CdMg3SeSTe2 (P3m1)

This crystal was derived from CdZn3Se2Te2 (P3m1; itself made from ZnTe by substitution) by making a 1 + 1 superlattice of Se and S (0001) planes (on the ordered crystal's own axes), then replacing Zn by Mg.

The geometry is from LDA (GPAW, 550 eV cutoff) under symmetry constraints. Single-point runs followed with r2SCAN (VASP). Values from the machine-learned potential PET-OMat-S follow a separate relaxation.

Computing times, on virtual CPUs of a shared server
Method | k-points | One run
LDA (GPAW) | 10×10×3 | 2.8 min on 2 CPUs
r2SCAN (VASP) | 10×10×3 | not given
PET-OMat-S | n/a | under 1 s on 1 CPU
One run is the wall time to compute the 8-atom cell from scratch, at fixed geometry with those k-points, plus any analysis of its bands, orbitals and charges, which differs between methods.

Spin-orbit coupling is left out of the properties listed below, though the crystal holds Te. The formation energy's elemental references include the S8 molecule.

Band gap (eV): LDA gives 1.11, r2SCAN gives 1.86
Formation energy (eV/atom): LDA gives −0.925, PET-OMat-S gives −0.932
Volume per atom (Å³): LDA gives 27.85, PET-OMat-S gives 30.02
Bulk modulus (GPa): PET-OMat-S gives 40
Harmonic-mean electron mass (m_e): LDA gives 0.180
Harmonic-mean hole mass (m_e): LDA gives 0.33

In LDA the gap is direct; the valence edge is mainly Te p.

At 0 K, PET-OMat-S finds no imaginary vibration in a supercell of 32 atoms.

The crystal is trigonal (P3m1). Its primitive cell in fractional coordinates:
a, b, c = 4.291, 4.291, 13.974 Å; α, β, γ = 90°, 90°, 120°
Mg 0.6667 0.3333 0.9894
Mg 0.6667 0.3333 0.4829
Mg 0 0 0.7569
S 0 0 0.4455
Se 0 0 0.9393
Cd 0 0 0.2675
Te 0.6667 0.3333 0.1875
Te 0.6667 0.3333 0.6809

Cd has 1 S at 2.49 and 3 Te at 2.72 Å.